Relaxed structures: TiSiO4

Films of TiSiO4 were cut with (010) or (110) faces. Each has the bulk's composition, and bare surfaces. Indices refer to the conventional cell of the ordered crystal (Pmc21). The in-plane lattice was held at the bulk's, and all atoms relaxed.

TiSiO4 (Pmc21), relaxed in r2SCAN (VASP) (doubtful):
{"group": "Pmc2_1", "cell": {"a": 5.629, "b": 7.53, "c": 5.122}, "sites": [["O", "2a", 0, 0.4216, 0.6517], ["O", "2b", 0.5, 0.0443, 0.8913], ["O", "4c", 0.2653, 0.2394, 0.2303], ["Si", "2b", 0.5, 0.1191, 0.1867], ["Ti", "2a", 0, 0.3625, 0.3096]]}

The (010) surface of TiSiO4 (Pmc21), 15.3 Å film, relaxed in r2SCAN (VASP):
24
Lattice="5.1236 0 0 0 5.6295 0 0 0 27.1906" pbc="T T F"
O 4.641 0 6.336
Ti 1.019 0 7.022
O 1.364 1.508 7.962
O 1.364 4.121 7.962
Si 1.556 2.815 8.891
O 3.055 2.815 9.491
O 0.494 2.815 10.106
Si 4.119 2.815 10.704
O 3.916 1.493 11.616
O 3.916 4.136 11.616
Ti 3.522 0 12.55
O 1.777 0 13.018
O 4.339 0 14.173
Ti 0.96 0 14.64
O 1.354 1.493 15.575
O 1.354 4.136 15.575
Si 1.557 2.815 16.487
O 3.056 2.815 17.085
O 0.493 2.815 17.699
Si 4.118 2.815 18.299
O 3.926 1.508 19.229
O 3.926 4.121 19.229
Ti 3.581 0 20.168
O 2.079 0 20.854

The (010) surface of TiSiO4 (Pmc21), 15.3 Å film, relaxed in PBEsol (VASP):
24
Lattice="5.2292 0 0 0 5.6299 0 0 0 27.1906" pbc="T T F"
O 4.844 0 6.227
Ti 1.102 0 6.935
O 1.402 1.502 7.893
O 1.402 4.128 7.893
Si 1.528 2.815 8.839
O 2.993 2.815 9.532
O 0.38 2.815 9.979
Si 4.144 2.815 10.669
O 4.005 1.488 11.598
O 4.005 4.143 11.598
Ti 3.647 0 12.549
O 1.922 0 13.065
O 4.537 0 14.126
Ti 1.033 0 14.641
O 1.39 1.488 15.593
O 1.39 4.143 15.593
Si 1.529 2.815 16.522
O 2.995 2.815 17.211
O 0.378 2.815 17.659
Si 4.143 2.815 18.352
O 4.017 1.502 19.298
O 4.017 4.128 19.298
Ti 3.717 0 20.255
O 2.23 0 20.963
